Computed properties of GdCu4Cd (F-43m)

This crystal was derived from GdCu4In (F-43m) by replacing In by Cd.

Method
PBEsol: plane-wave DFT (VASP), gave the structure
PET-OMat-S: machine-learned potential, relaxed for itself
r2SCAN: meta-GGA DFT (VASP), relaxed for itself

Computing times, on virtual CPUs of a shared Intel Xeon server
Method | k-points | One run
PBEsol (VASP) | 10×10×10 | 2.2 min on 6 CPUs
r2SCAN (VASP) | 10×10×10 | 3.2 min on 16 CPUs
PET-OMat-S | n/a | under 1 s on 1 CPU
One run is the wall time to compute the 6-atom cell from scratch, at fixed geometry with those k-points, plus any analysis of its bands, orbitals and charges, which differs between methods.

PBEsol: Without U the 4f levels lie too near the Fermi level. r2SCAN: Without U the 4f levels lie too near the Fermi level. The density of states is a broadened average over interpolated bands, and can be 20% or more from the value at the Fermi level itself. Bulk GdCu4Cd was computed with parallel spins. At its relaxed geometry under PBEsol, one antiparallel start ends within 15 meV per magnetic atom, so the true order is left open.

Structure
{"space_group": "F-43m (No. 216)", "abc_angstrom": [7.134, 7.134, 7.134], "angles": [90, 90, 90], "sites": [["Cu", "16e", 0.124, 0.124, 0.624], ["Cd", "4c", 0.25, 0.25, 0.25], ["Gd", "4a", 0, 0, 0]]}

Stability
At 0 K, PET-OMat-S finds no imaginary vibration in a supercell of 48 atoms.

Properties
Formation energy (eV/atom): PBEsol gives −0.241, PET-OMat-S gives −0.237, r2SCAN gives −0.216
Spin moment per atom (μB): PBEsol gives 1.16, r2SCAN gives 1.19
Volume per atom (Å³): PBEsol gives 15.13, PET-OMat-S gives 15.76, r2SCAN gives 15.48
Bulk modulus (GPa): PET-OMat-S gives 95
Density of states at E_F (states/eV per atom): PBEsol gives 0.49, r2SCAN gives 0.44

It has no band gap in PBEsol, and the states at the Fermi level are mainly Cu d and Cu p. GAM in the program VASP disagrees on the volume per atom, giving 17.06 Å³.